Relaxed structures: TiPtSTe3

One point defect at a time was put into TiPtSTe3: S vacancy; Pt-on-Ti antisite; Te vacancy (site 2 of 3). The perfect cell has 24 atoms. Its lattice was held, and the atoms relaxed.

TiPtSTe3 (P3m1), spin-polarized, relaxed in r2SCAN+D3(BJ):
{"group": "P3m1", "cell": {"a": 3.849, "c": 11.63}, "sites": [["Pt", "1a", 0, 0, 0.0024], ["S", "1b", "1/3", "2/3", 0.3838], ["Te", "1b", "1/3", "2/3", 0.8786], ["Te", "1c", "2/3", "1/3", 0.1286], ["Te", "1c", "2/3", "1/3", 0.6284], ["Ti", "1a", 0, 0, 0.4783]]}

A neutral S vacancy in TiPtSTe3 (P3m1), 24-atom cell, spin-polarized, relaxed in r2SCAN+D3(BJ):
{"group": "P3m1", "cell": {"a": 7.698, "c": 11.63}, "sites": [["Pt", "1b", "1/3", "2/3", 0.9816], ["Pt", "3d", 0.3323, 0.1661, 0.9946], ["S", "3d", 0.5014, 0.0028, 0.6282], ["Te", "1a", 0, 0, 0.1213], ["Te", "1c", "2/3", "1/3", 0.3479], ["Te", "1c", "2/3", "1/3", 0.8696], ["Te", "3d", 0.0089, 0.5045, 0.1149], ["Te", "3d", 0.1613, 0.3226, 0.8644], ["Te", "3d", 0.1618, 0.3236, 0.3931], ["Ti", "1b", "1/3", "2/3", 0.5304], ["Ti", "3d", 0.3929, 0.1964, 0.5156]]}

A neutral S vacancy in TiPtSTe3 (P3m1), 24-atom cell, spin-polarized, relaxed in rVV10:
{"group": "P3m1", "cell": {"a": 7.829, "c": 11.72}, "sites": [["Pt", "1b", "1/3", "2/3", 0.981], ["Pt", "3d", 0.3321, 0.166, 0.9941], ["S", "3d", 0.5017, 0.0034, 0.6279], ["Te", "1a", 0, 0, 0.1235], ["Te", "1c", "2/3", "1/3", 0.3485], ["Te", "1c", "2/3", "1/3", 0.8671], ["Te", "3d", 0.0089, 0.5045, 0.1167], ["Te", "3d", 0.1611, 0.3223, 0.8614], ["Te", "3d", 0.1611, 0.3223, 0.3935], ["Ti", "1b", "1/3", "2/3", 0.5304], ["Ti", "3d", 0.3936, 0.1968, 0.5174]]}

A neutral Pt-on-Ti antisite in TiPtSTe3 (P3m1), 24-atom cell, spin-polarized, relaxed in r2SCAN+D3(BJ):
{"group": "P3m1", "cell": {"a": 7.698, "c": 11.63}, "sites": [["Pt", "1b", "1/3", "2/3", 0.4987], ["Pt", "1b", "1/3", "2/3", 0.9995], ["Pt", "3d", 0.3333, 0.1666, 0.9986], ["S", "1a", 0, 0, 0.6188], ["S", "3d", 0.0042, 0.5021, 0.6105], ["Te", "1a", 0, 0, 0.1239], ["Te", "1c", "2/3", "1/3", 0.3733], ["Te", "1c", "2/3", "1/3", 0.8729], ["Te", "3d", 0.1648, 0.3295, 0.3739], ["Te", "3d", 0.1674, 0.3349, 0.872], ["Te", "3d", 0.5004, 0.0008, 0.1224], ["Ti", "3d", 0.3409, 0.1704, 0.5269]]}

A neutral Pt-on-Ti antisite in TiPtSTe3 (P3m1), 24-atom cell, spin-polarized, relaxed in rVV10:
{"group": "P3m1", "cell": {"a": 7.829, "c": 11.72}, "sites": [["Pt", "1a", 0, 0, 0.5004], ["Pt", "1a", 0, 0, 0.9977], ["Pt", "3d", 0.0002, 0.5001, 0.9968], ["S", "1c", "2/3", "1/3", 0.6192], ["S", "3d", 0.1676, 0.3351, 0.6136], ["Te", "1b", "1/3", "2/3", 0.3733], ["Te", "1b", "1/3", "2/3", 0.8686], ["Te", "1c", "2/3", "1/3", 0.1249], ["Te", "3d", 0.167, 0.334, 0.1233], ["Te", "3d", 0.3318, 0.1659, 0.8678], ["Te", "3d", 0.339, 0.1695, 0.3741], ["Ti", "3d", 0.0082, 0.5041, 0.5297]]}

A neutral Te vacancy (site 2 of 3) in TiPtSTe3 (P3m1), 24-atom cell, spin-polarized, relaxed in r2SCAN+D3(BJ):
{"group": "P3m1", "cell": {"a": 7.698, "c": 11.63}, "sites": [["Pt", "1b", "1/3", "2/3", 0.9955], ["Pt", "3d", 0.341, 0.1705, 0.9907], ["S", "1a", 0, 0, 0.618], ["S", "3d", 0.5018, 0.0035, 0.6196], ["Te", "1c", "2/3", "1/3", 0.3739], ["Te", "1c", "2/3", "1/3", 0.8672], ["Te", "3d", 0.1652, 0.3304, 0.8723], ["Te", "3d", 0.1662, 0.3325, 0.3739], ["Te", "3d", 0.5009, 0.0018, 0.1185], ["Ti", "1b", "1/3", "2/3", 0.5231], ["Ti", "3d", 0.3338, 0.1669, 0.5248]]}

A neutral Te vacancy (site 2 of 3) in TiPtSTe3 (P3m1), 24-atom cell, spin-polarized, relaxed in rVV10:
{"group": "P3m1", "cell": {"a": 7.829, "c": 11.72}, "sites": [["Pt", "1b", "1/3", "2/3", 0.9959], ["Pt", "3d", 0.3408, 0.1704, 0.9908], ["S", "1a", 0, 0, 0.6178], ["S", "3d", 0.5008, 0.0015, 0.6189], ["Te", "1c", "2/3", "1/3", 0.3736], ["Te", "1c", "2/3", "1/3", 0.8639], ["Te", "3d", 0.1652, 0.3304, 0.8702], ["Te", "3d", 0.1659, 0.3317, 0.3731], ["Te", "3d", 0.5009, 0.0019, 0.1212], ["Ti", "1b", "1/3", "2/3", 0.5234], ["Ti", "3d", 0.3346, 0.1673, 0.5267]]}
